Mg2ZrTiO6 (P4/mmm)

This crystal was built from Ba2ZrTiO6 (P4/mmm; itself made from BaZrO3 by substitution) by replacing Ba by Pb, then replacing Pb by Mg.

Our DFT code relaxed the cell in PBEsol, with our DFT code's soft PAW datasets, plane waves to 420 eV, Gaussian smearing of 0.02 eV. That geometry also served for the hybrid HSE06 (VASP). A copy was also relaxed with the machine-learned potential MACE-MPA-0.

Computing times, on virtual CPUs of a shared Intel Xeon (Granite Rapids) server
Method | k-points | One run
PBEsol (our DFT code) | 4×4×6 | 9.2 s on 1 CPU
r2SCAN+rVV10 (our DFT code) | 4×4×6 | 33 s on 1 CPU
HSE06 (VASP) | 2×2×3 | not given
MACE-MPA-0 | n/a | under 1 s on 1 CPU
One run is the wall time to compute the 10-atom cell from scratch, at fixed geometry with those k-points, plus any analysis of its bands, orbitals and charges, which differs between methods.

A machine-learned potential finds that this structure, once disturbed, distorts and gains at least 514 meV per atom.

The crystal is tetragonal, P4/mmm (No. 123), with a = 5.555 Å, c = 3.968 Å. Its sites are O 1a (0, 0, 0), 4k (0.242, 0.242, 1/2), 1c (1/2, 1/2, 0); Ti 1b (0, 0, 1/2); Zr 1d (1/2, 1/2, 1/2); Mg 2f (0, 1/2, 0). Zr has 6 O at 1.98 to 2.03 Å; Ti has 6 O at 1.90 to 1.98 Å.

Band gap (eV): PBEsol gives 1.12, HSE06 gives 2.45
Formation energy (eV/atom): PBEsol gives −2.550, MACE-MPA-0 gives −2.584
Volume per atom (Å³): PBEsol gives 12.25, MACE-MPA-0 gives 12.72
Bulk modulus (GPa): PBEsol gives 179, MACE-MPA-0 gives 178
Harmonic-mean electron mass (m_e): PBEsol gives 0.274
Shear modulus (GPa): PBEsol gives 79, MACE-MPA-0 gives 65

In PBEsol the gap is nearly direct; the valence edge is mainly O p; the conduction edge is mainly Mg s.

At 0 K, PBEsol finds it unstable, with imaginary vibration at the zone centre (down to 302i cm⁻¹).